Relaxed structures: CePt2

In CePt2, one Pt atom in 16 was replaced by Fe, Co or Ni. All runs used one cell of 24 atoms, in which the atoms and the lattice relaxed.

CePt2 (Fd-3m), spin-polarized, relaxed in PBEsol (VASP):
{"group": "Fd-3m", "origin": 2, "cell": {"a": 7.644}, "sites": [["Ce", "8a", 0.125, 0.125, 0.125], ["Pt", "16d", 0, 0, 0.5]]}

Co substituting for Pt in CePt2 (Fd-3m), 1 in 16, spin-polarized, relaxed in PBEsol (VASP):
{"group": "R-3m", "cell": {"a": 10.778, "c": 13.129}, "sites": [["Ce", "6c", 0, 0, 0.1278], ["Ce", "18h", 0.0026, 0.5013, 0.1248], ["Co", "3b", 0, 0, 0.5], ["Pt", "9d", 0, 0.5, 0.5], ["Pt", "18f", 0, 0.2498, 0], ["Pt", "18h", 0.0829, 0.1658, 0.6606]]}

Ni substituting for Pt in CePt2 (Fd-3m), 1 in 16, spin-polarized, relaxed in PBEsol (VASP):
{"group": "R-3m", "cell": {"a": 10.804, "c": 13.101}, "sites": [["Ce", "6c", 0, 0, 0.1271], ["Ce", "18h", 0.0003, 0.5002, 0.1242], ["Ni", "3b", 0, 0, 0.5], ["Pt", "9d", 0, 0.5, 0.5], ["Pt", "18f", 0, 0.2497, 0], ["Pt", "18h", 0.083, 0.1661, 0.6605]]}
